Relaxed structures: Y3Pd2Zn

In Y3Pd2Zn, every Zn atom was replaced by Al, Cu or Ga. Each began in the structure of Y3Pd2Zn, and the atoms and the lattice relaxed within its symmetry.

Y3Pd2Zn (P4/mmm), relaxed in SG4 (VASP):
{"group": "P4/mmm", "cell": {"a": 3.512, "c": 10.283}, "sites": [["Pd", "2h", 0.5, 0.5, 0.1653], ["Y", "1a", 0, 0, 0], ["Y", "2g", 0, 0, 0.3288], ["Zn", "1d", 0.5, 0.5, 0.5]]}

Y3Pd2Zn (P4/mmm), relaxed in r2SCAN+SOC (our DFT code):
{"group": "P4/mmm", "cell": {"a": 3.542, "c": 10.403}, "sites": [["Pd", "2h", 0.5, 0.5, 0.1654], ["Y", "1a", 0, 0, 0], ["Y", "2g", 0, 0, 0.3292], ["Zn", "1d", 0.5, 0.5, 0.5]]}

Y3Pd2Zn (P4/mmm), relaxed in HSE06 (our DFT code):
{"group": "P4/mmm", "cell": {"a": 3.561, "c": 10.43}, "sites": [["Pd", "2h", 0.5, 0.5, 0.1652], ["Y", "1a", 0, 0, 0], ["Y", "2g", 0, 0, 0.3263], ["Zn", "1d", 0.5, 0.5, 0.5]]}

Y3Pd2Al (P4/mmm), relaxed in r2SCAN+SOC (our DFT code):
{"group": "P4/mmm", "cell": {"a": 3.509, "c": 10.822}, "sites": [["Al", "1d", 0.5, 0.5, 0.5], ["Pd", "2h", 0.5, 0.5, 0.1646], ["Y", "1a", 0, 0, 0], ["Y", "2g", 0, 0, 0.3216]]}

Y3Pd2Al (P4/mmm), relaxed in HSE06 (our DFT code):
{"group": "P4/mmm", "cell": {"a": 3.512, "c": 10.887}, "sites": [["Al", "1d", 0.5, 0.5, 0.5], ["Pd", "2h", 0.5, 0.5, 0.1664], ["Y", "1a", 0, 0, 0], ["Y", "2g", 0, 0, 0.3209]]}

Y3Pd2Cu (P4/mmm), relaxed in PBEsol (our DFT code):
{"group": "P4/mmm", "cell": {"a": 3.463, "c": 10.289}, "sites": [["Cu", "1d", 0.5, 0.5, 0.5], ["Pd", "2h", 0.5, 0.5, 0.1658], ["Y", "1a", 0, 0, 0], ["Y", "2g", 0, 0, 0.3349]]}

Y3Pd2Cu (P4/mmm), relaxed in SG4 (VASP):
{"group": "P4/mmm", "cell": {"a": 3.467, "c": 10.301}, "sites": [["Cu", "1d", 0.5, 0.5, 0.5], ["Pd", "2h", 0.5, 0.5, 0.1655], ["Y", "1a", 0, 0, 0], ["Y", "2g", 0, 0, 0.3345]]}

Y3Pd2Cu (P4/mmm), relaxed in r2SCAN+SOC (our DFT code):
{"group": "P4/mmm", "cell": {"a": 3.501, "c": 10.381}, "sites": [["Cu", "1d", 0.5, 0.5, 0.5], ["Pd", "2h", 0.5, 0.5, 0.1657], ["Y", "1a", 0, 0, 0], ["Y", "2g", 0, 0, 0.3352]]}

Y3Pd2Cu (P4/mmm), relaxed in HSE06 (our DFT code):
{"group": "P4/mmm", "cell": {"a": 3.513, "c": 10.441}, "sites": [["Cu", "1d", 0.5, 0.5, 0.5], ["Pd", "2h", 0.5, 0.5, 0.1648], ["Y", "1a", 0, 0, 0], ["Y", "2g", 0, 0, 0.3328]]}

Y3Pd2Ga (P4/mmm), relaxed in PBEsol (our DFT code):
{"group": "P4/mmm", "cell": {"a": 3.467, "c": 10.591}, "sites": [["Ga", "1d", 0.5, 0.5, 0.5], ["Pd", "2h", 0.5, 0.5, 0.1654], ["Y", "1a", 0, 0, 0], ["Y", "2g", 0, 0, 0.3263]]}

Y3Pd2Ga (P4/mmm), relaxed in SG4 (VASP):
{"group": "P4/mmm", "cell": {"a": 3.471, "c": 10.596}, "sites": [["Ga", "1d", 0.5, 0.5, 0.5], ["Pd", "2h", 0.5, 0.5, 0.1655], ["Y", "1a", 0, 0, 0], ["Y", "2g", 0, 0, 0.3263]]}

Y3Pd2Ga (P4/mmm), relaxed in r2SCAN+SOC (our DFT code):
{"group": "P4/mmm", "cell": {"a": 3.5, "c": 10.73}, "sites": [["Ga", "1d", 0.5, 0.5, 0.5], ["Pd", "2h", 0.5, 0.5, 0.1661], ["Y", "1a", 0, 0, 0], ["Y", "2g", 0, 0, 0.3265]]}
